Relaxed structures: BaTiAs2O8

Biaxial strain was applied to BaTiAs2O8 in the (0001) plane. Positive strain is tensile. Indices refer to the conventional cell of the ordered crystal (P-3). The atoms and the rest of the lattice relaxed, so that the only stress is the imposed one.

BaTiAs2O8 (P-3), +1.5% biaxial strain in the (0001) plane, relaxed in HSE06 (VASP):
{"group": "P-3", "cell": {"a": 5.219, "c": 7.591}, "sites": [["As", "2d", "1/3", "2/3", 0.2754], ["Ba", "1a", 0, 0, 0], ["O", "2d", "1/3", "2/3", 0.0566], ["O", "6g", 0.0752, 0.3254, 0.3456], ["Ti", "1b", 0, 0, 0.5]]}

BaTiAs2O8 (P-3), +1.5% biaxial strain in the (0001) plane, relaxed in PBEsol (Quantum ESPRESSO):
{"group": "P-3", "cell": {"a": 5.202, "c": 7.491}, "sites": [["As", "2d", "1/3", "2/3", 0.2716], ["Ba", "1a", 0, 0, 0], ["O", "2d", "1/3", "2/3", 0.0465], ["O", "6g", 0.059, 0.3217, 0.3429], ["Ti", "1b", 0, 0, 0.5]]}

BaTiAs2O8 (P-3), +1.5% biaxial strain in the (0001) plane, relaxed in r2SCAN (VASP):
{"group": "P-3", "cell": {"a": 5.185, "c": 7.55}, "sites": [["As", "2d", "1/3", "2/3", 0.2738], ["Ba", "1a", 0, 0, 0], ["O", "2d", "1/3", "2/3", 0.053], ["O", "6g", 0.0625, 0.3254, 0.3443], ["Ti", "1b", 0, 0, 0.5]]}

BaTiAs2O8 (P-3), +3% biaxial strain in the (0001) plane, relaxed in HSE06 (VASP):
{"group": "P-3", "cell": {"a": 5.296, "c": 7.491}, "sites": [["As", "2d", "1/3", "2/3", 0.272], ["Ba", "1a", 0, 0, 0], ["O", "2d", "1/3", "2/3", 0.0506], ["O", "6g", 0.0912, 0.3258, 0.3437], ["Ti", "1b", 0, 0, 0.5]]}

BaTiAs2O8 (P-3), +3% biaxial strain in the (0001) plane, relaxed in PBEsol (Quantum ESPRESSO):
{"group": "P-3", "cell": {"a": 5.279, "c": 7.401}, "sites": [["As", "2d", "1/3", "2/3", 0.2683], ["Ba", "1a", 0, 0, 0], ["O", "2d", "1/3", "2/3", 0.0408], ["O", "6g", 0.073, 0.3222, 0.3412], ["Ti", "1b", 0, 0, 0.5]]}

BaTiAs2O8 (P-3), +3% biaxial strain in the (0001) plane, relaxed in r2SCAN (VASP):
{"group": "P-3", "cell": {"a": 5.261, "c": 7.457}, "sites": [["As", "2d", "1/3", "2/3", 0.2708], ["Ba", "1a", 0, 0, 0], ["O", "2d", "1/3", "2/3", 0.0474], ["O", "6g", 0.0763, 0.3259, 0.3426], ["Ti", "1b", 0, 0, 0.5]]}

BaTiAs2O8 (P-3), +4.5% biaxial strain in the (0001) plane, relaxed in HSE06 (VASP):
{"group": "P-3", "cell": {"a": 5.373, "c": 7.394}, "sites": [["As", "2d", "1/3", "2/3", 0.2685], ["Ba", "1a", 0, 0, 0], ["O", "2d", "1/3", "2/3", 0.0445], ["O", "6g", 0.1111, 0.3263, 0.3418], ["Ti", "1b", 0, 0, 0.5]]}

BaTiAs2O8 (P-3), +4.5% biaxial strain in the (0001) plane, relaxed in PBEsol (Quantum ESPRESSO):
{"group": "P-3", "cell": {"a": 5.356, "c": 7.322}, "sites": [["As", "2d", "1/3", "2/3", 0.2653], ["Ba", "1a", 0, 0, 0], ["O", "2d", "1/3", "2/3", 0.0355], ["O", "6g", 0.0888, 0.3228, 0.3396], ["Ti", "1b", 0, 0, 0.5]]}

BaTiAs2O8 (P-3), +4.5% biaxial strain in the (0001) plane, relaxed in r2SCAN (VASP):
{"group": "P-3", "cell": {"a": 5.338, "c": 7.372}, "sites": [["As", "2d", "1/3", "2/3", 0.2677], ["Ba", "1a", 0, 0, 0], ["O", "2d", "1/3", "2/3", 0.0419], ["O", "6g", 0.0921, 0.3264, 0.341], ["Ti", "1b", 0, 0, 0.5]]}

BaTiAs2O8 (P-3), +4.5% biaxial strain in the (0001) plane, other dimensions held, relaxed in HSE06 (VASP):
{"group": "P-3", "cell": {"a": 5.373, "c": 7.702}, "sites": [["As", "2d", "1/3", "2/3", 0.2776], ["Ba", "1a", 0, 0, 0], ["O", "2d", "1/3", "2/3", 0.0619], ["O", "6g", 0.1093, 0.326, 0.347], ["Ti", "1b", 0, 0, 0.5]]}

BaTiAs2O8 (P-3), +4.5% biaxial strain in the (0001) plane, other dimensions held, relaxed in PBEsol (Quantum ESPRESSO):
{"group": "P-3", "cell": {"a": 5.356, "c": 7.59}, "sites": [["As", "2d", "1/3", "2/3", 0.2731], ["Ba", "1a", 0, 0, 0], ["O", "2d", "1/3", "2/3", 0.0509], ["O", "6g", 0.0882, 0.3221, 0.3437], ["Ti", "1b", 0, 0, 0.5]]}

BaTiAs2O8 (P-3), +4.5% biaxial strain in the (0001) plane, other dimensions held, relaxed in r2SCAN (VASP):
{"group": "P-3", "cell": {"a": 5.338, "c": 7.652}, "sites": [["As", "2d", "1/3", "2/3", 0.2757], ["Ba", "1a", 0, 0, 0], ["O", "2d", "1/3", "2/3", 0.0576], ["O", "6g", 0.0914, 0.3259, 0.3454], ["Ti", "1b", 0, 0, 0.5]]}
